CaPd12Sn3 (P4/mmm)

The starting structure is a calculated one from the Alexandria database (agm005889625).

How was it computed?
The geometry is from r2SCAN (our DFT code, 500 eV cutoff) under symmetry constraints. Single-point runs followed with rMS-RPBEl (VASP). Values from PBEsol (our DFT code) and the machine-learned potential MACE-MPA-0 follow a separate relaxation.

Computing times, on virtual CPUs of a shared AMD EPYC server
Method | k-points | One run
r2SCAN (our DFT code) | 8×8×2 | 98 s on 1 CPU
r2SCAN (VASP) | 8×8×2 | not given
PBEsol (our DFT code) | 8×8×2 | 75 s on 1 CPU
rMS-RPBEl (VASP) | 8×8×2 | not given
r2SCAN+SOC (our DFT code) | 8×8×2 | 89 s on 4 CPUs
HSE06 (our DFT code) | 8×8×2 | 89 s on 12 CPUs
MACE-MPA-0 | n/a | under 1 s on 1 CPU
One run is the wall time to compute the 16-atom cell from scratch, at fixed geometry with those k-points, plus any analysis of its bands, orbitals and charges, which differs between methods.

rMS-RPBEl is a regularised meta-GGA “made simple”, meant for molecules on metals. The density of states is a broadened average over interpolated bands, and can be 20% or more from the value at the Fermi level itself.

Where are the atoms?
The crystal is tetragonal (P4/mmm). Its primitive cell in extended XYZ format, in Å:
16
Lattice="4.0328 0 0 0 4.0328 0 0 0 16.0284" pbc="T T T"
Ca 0 0 0
Pd 2.016 2.016 0
Pd 2.016 2.016 8.014
Pd 2.016 2.016 4.072
Pd 2.016 2.016 11.957
Pd 0 2.016 2.125
Pd 0 2.016 13.903
Pd 2.016 0 2.125
Pd 2.016 0 13.903
Pd 0 2.016 6.034
Pd 0 2.016 9.995
Pd 2.016 0 6.034
Pd 2.016 0 9.995
Sn 0 0 8.014
Sn 0 0 4.039
Sn 0 0 11.989

What is known of its stability?
At 0 K, PBEsol finds no imaginary vibration at the zone centre.

What does the calculation predict?
Formation energy (eV/atom): r2SCAN gives −0.509, PBEsol gives −0.525, MACE-MPA-0 gives −0.512
Bulk modulus (GPa): PBEsol gives 158, MACE-MPA-0 gives 130
Density of states within 0.4 eV of E_F (states/eV per atom): r2SCAN gives 0.51, PBEsol gives 0.56, rMS-RPBEl gives 0.57
Shear modulus (GPa): PBEsol gives 56, MACE-MPA-0 gives 50

The hybrid HSE06 in our DFT code disagrees on the density of states within 0.4 eV of E_F, giving 0.30 states/eV per atom.